MoNbCu3Al3 (P4mm)

This crystal was built from TaNbCu3Al3 (P4mm; itself made from TaNbAl6 by substitution) by replacing Ta by Mo.

Structure relaxed by r2SCAN in a DFT program. Relaxed separately: the hybrid HSE06 and PBEsol.

Computing times, on virtual CPUs of a shared AMD EPYC server
Method | k-points | One run
r2SCAN | 10×10×5 | 82 s on 1 CPU
PBEsol | 10×10×5 | 48 s on 1 CPU
r2SCAN+rVV10+SOC | 10×10×5 | 1.9 min on 2 CPUs
HSE06 | 8×8×4 | 89 s on 4 CPUs
One run is the wall time to compute the 8-atom cell from scratch, at fixed geometry with those k-points, plus any analysis of its bands, orbitals and charges, which differs between methods.

The resistivity is only the part that phonons cause in a perfect, ordered crystal, by the Boltzmann equation with harmonic phonons and no thermal expansion. In tests, half of 74 compounds measured 1.1 to 2 times r2SCAN's value, or 1.2 to 2.1 times PBEsol's, in part from their defects. A quarter measured more, carbides often several times as much, and a few about a third less than was computed. With a mean free path under about 3 nm a real metal's resistivity begins to saturate. That is left out, and may be why PBEsol puts titanium's and vanadium's about 25% high. Vanadium's is 60% high in r2SCAN, which makes its coupling too strong. The mean over directions is the inverse of the mean conductivity, and is near a polycrystal's value. HSE06 tends to make a metal's bands too wide and its moments too large, so a GGA is often nearer to measurement.

Method | Formation energy (eV/atom) | Volume per atom (Å³) | Resistivity from phonons at 300 K (mean over directions), in μΩ cm | Bulk modulus (GPa)
r2SCAN | −0.051 | 14.22 | 72.5 | n/a
HSE06 | −0.018 | 14.33 | n/a | n/a
PBEsol | −0.038 | 14.08 | 63.7 | 152

It has no band gap in r2SCAN, and the states at the Fermi level are mainly Nb d and Mo d. It has none in HSE06 either.

At 0 K, r2SCAN finds no imaginary vibration in a supercell of 256 atoms.

Tetragonal, P4mm (No. 99), with a = 3.771 Å, c = 8.003 Å
Al 1a (0, 0, 0.527), 2c (0, 1/2, 0.249)
Cu 1b (1/2, 1/2, 0.967), 2c (0, 1/2, 0.753)
Nb 1a (0, 0, 0.989)
Mo 1b (1/2, 1/2, 0.514)